Computed properties of YZr2Co3 (P4/mmm)

YZr2Co3 was built from YHf2Co3 (P4/mmm) by replacing Hf by Zr.

How was it computed?
VASP relaxed the cell in PBEsol, with PBE PAW potentials (Co, Y_sv, Zr_sv), a 450 eV cutoff, Gaussian smearing of 0.1 eV. That geometry also served for MS2 (VASP) and EV93 (VASP). A copy was also relaxed with the machine-learned potential MACE-MPA-0.

Computing times, on virtual CPUs of a shared AMD EPYC server
Method | k-points | One run
PBEsol (VASP) | 12×12×4 | not given
EV93 (VASP) | 12×12×4 | not given
MS2 (VASP) | 12×12×4 | not given
MACE-MPA-0 | n/a | under 1 s on 1 CPU
PBEsol+DMFT (w2dynamics) | 14×14×4 | 14 min on 8 CPUs
One run is the wall time to compute the 6-atom cell from scratch, at fixed geometry with those k-points, plus any analysis of its bands, orbitals and charges, which differs between methods. DMFT's k-points and times are for primitive cells, which can have fewer atoms, and one run covers its bands and all the iterations of its loop.

EV93 is Engel and Vosko's GGA, whose exchange was fitted to atoms' potentials and not to energies. The density of states is a broadened average over interpolated bands, and can be 20% or more from the value at the Fermi level itself. The spins were started parallel, and another order may lie lower.

Where are the atoms?
The crystal is tetragonal, P4/mmm (No. 123), with a = 3.177 Å, c = 9.705 Å. Its sites are Co 1d (1/2, 1/2, 1/2), 2h (1/2, 1/2, 0.195); Y 1a (0, 0, 0); Zr 2g (0, 0, 0.338).

What does the calculation predict?
Property | Method and value
Formation energy (eV/atom) | PBEsol gives −0.266, MACE-MPA-0 gives −0.252
Spin moment per atom (μB) | PBEsol gives 0.22, MS2 gives 0.41, EV93 gives 0.36
Volume per atom (Å³) | PBEsol gives 16.33, MACE-MPA-0 gives 17.20
Bulk modulus (GPa) | MACE-MPA-0 gives 111
Density of states at E_F (states/eV per atom) | PBEsol gives 0.94, MS2 gives 0.46, EV93 gives 0.51

It has no band gap in PBEsol, and the states at the Fermi level are mainly Co d. With 15×15×5 k-points in place of 12×12×4, PBEsol gives a spin moment per atom of 0.13 μB. LDA in the program GPAW disagrees on the spin moment per atom, giving 0.00 μB. Dynamical mean-field theory (PBEsol+DMFT in w2dynamics; U = 7.3 eV and J = 0.88 eV on Co d) describes the paramagnet at 600 K. Such results depend on U and J. The paramagnet is a Fermi liquid. It has a mass enhancement of 1.6 and no large unscreened d moment.

What is known of its stability?
At 0 K, MACE-MPA-0 finds no imaginary vibration in a supercell of 24 atoms.